Relaxed structures: InAlN2

Biaxial strain was applied to InAlN2 in the (100) plane. Positive strain is tensile. Indices refer to the conventional cell of the ordered crystal (Cm). The atoms and the rest of the lattice relaxed, so that the only stress is the imposed one.

InAlN2 (Cm), -1.2% biaxial strain in the (100) plane, relaxed in r2SCAN (VASP):
{"group": "Cm", "cell": {"a": 12.162, "b": 3.266, "c": 5.714, "beta": 117.18}, "sites": [["Al", "2a", 0.2553, 0, 0.5917], ["Al", "2a", 0.4947, 0.5, 0.6591], ["In", "2a", 0.0086, 0.5, 0.1768], ["In", "2a", 0.2463, 0.5, 0.0732], ["N", "2a", 0.1728, 0, 0.808], ["N", "2a", 0.2061, 0.5, 0.4007], ["N", "2a", 0.4361, 0, 0.7518], ["N", "2a", 0.44, 0.5, 0.2987]]}

InAlN2 (Cm), -1.2% biaxial strain in the (100) plane, relaxed in PBEsol (GPAW):
{"group": "Cm", "cell": {"a": 12.175, "b": 3.268, "c": 5.7, "beta": 117.23}, "sites": [["Al", "2a", 0.2554, 0, 0.5917], ["Al", "2a", 0.4948, 0.5, 0.6603], ["In", "2a", 0.0087, 0.5, 0.177], ["In", "2a", 0.2467, 0.5, 0.0732], ["N", "2a", 0.1731, 0, 0.8098], ["N", "2a", 0.2054, 0.5, 0.3983], ["N", "2a", 0.4361, 0, 0.7531], ["N", "2a", 0.4398, 0.5, 0.2966]]}

InAlN2 (Cm), +1.2% biaxial strain in the (100) plane, relaxed in r2SCAN (VASP):
{"group": "Cm", "cell": {"a": 12.086, "b": 3.346, "c": 5.853, "beta": 118.24}, "sites": [["Al", "2a", 0.255, 0, 0.5905], ["Al", "2a", 0.4949, 0.5, 0.657], ["In", "2a", 0.0046, 0.5, 0.1743], ["In", "2a", 0.2428, 0.5, 0.072], ["N", "2a", 0.1762, 0, 0.8112], ["N", "2a", 0.2066, 0.5, 0.4023], ["N", "2a", 0.4388, 0, 0.7526], ["N", "2a", 0.4411, 0.5, 0.3]]}

InAlN2 (Cm), +1.2% biaxial strain in the (100) plane, relaxed in PBEsol (GPAW):
{"group": "Cm", "cell": {"a": 12.088, "b": 3.348, "c": 5.838, "beta": 118.28}, "sites": [["Al", "2a", 0.2547, 0, 0.5903], ["Al", "2a", 0.4947, 0.5, 0.6581], ["In", "2a", 0.0047, 0.5, 0.1741], ["In", "2a", 0.2432, 0.5, 0.0721], ["N", "2a", 0.1765, 0, 0.8134], ["N", "2a", 0.2061, 0.5, 0.4], ["N", "2a", 0.4388, 0, 0.7539], ["N", "2a", 0.4411, 0.5, 0.298]]}

InAlN2 (Cm), +2.4% biaxial strain in the (100) plane, relaxed in r2SCAN (VASP):
{"group": "Cm", "cell": {"a": 12.044, "b": 3.385, "c": 5.922, "beta": 118.77}, "sites": [["Al", "2a", 0.2548, 0, 0.5902], ["Al", "2a", 0.4948, 0.5, 0.6558], ["In", "2a", 0.0028, 0.5, 0.1734], ["In", "2a", 0.241, 0.5, 0.071], ["N", "2a", 0.1778, 0, 0.8128], ["N", "2a", 0.2071, 0.5, 0.403], ["N", "2a", 0.4401, 0, 0.7533], ["N", "2a", 0.4417, 0.5, 0.3005]]}

InAlN2 (Cm), +2.4% biaxial strain in the (100) plane, relaxed in PBEsol (GPAW):
{"group": "Cm", "cell": {"a": 12.041, "b": 3.387, "c": 5.907, "beta": 118.81}, "sites": [["Al", "2a", 0.2544, 0, 0.5898], ["Al", "2a", 0.4945, 0.5, 0.6569], ["In", "2a", 0.0029, 0.5, 0.173], ["In", "2a", 0.2414, 0.5, 0.0711], ["N", "2a", 0.1781, 0, 0.8151], ["N", "2a", 0.2067, 0.5, 0.4009], ["N", "2a", 0.4401, 0, 0.7547], ["N", "2a", 0.4418, 0.5, 0.2986]]}

InAlN2 (Cm), +2.4% biaxial strain in the (100) plane, other dimensions held, relaxed in r2SCAN (VASP):
{"group": "Cm", "cell": {"a": 12.189, "b": 3.385, "c": 5.922, "beta": 118.27}, "sites": [["Al", "2a", 0.2548, 0, 0.5902], ["Al", "2a", 0.4953, 0.5, 0.6566], ["In", "2a", 0.0041, 0.5, 0.1743], ["In", "2a", 0.2428, 0.5, 0.0725], ["N", "2a", 0.1768, 0, 0.8124], ["N", "2a", 0.2061, 0.5, 0.4017], ["N", "2a", 0.4387, 0, 0.7521], ["N", "2a", 0.4413, 0.5, 0.3002]]}

InAlN2 (Cm), +2.4% biaxial strain in the (100) plane, other dimensions held, relaxed in PBEsol (GPAW):
{"group": "Cm", "cell": {"a": 12.196, "b": 3.387, "c": 5.907, "beta": 118.32}, "sites": [["Al", "2a", 0.2545, 0, 0.59], ["Al", "2a", 0.4951, 0.5, 0.6576], ["In", "2a", 0.0042, 0.5, 0.174], ["In", "2a", 0.2433, 0.5, 0.0726], ["N", "2a", 0.1771, 0, 0.8147], ["N", "2a", 0.2056, 0.5, 0.3994], ["N", "2a", 0.4387, 0, 0.7535], ["N", "2a", 0.4414, 0.5, 0.2982]]}
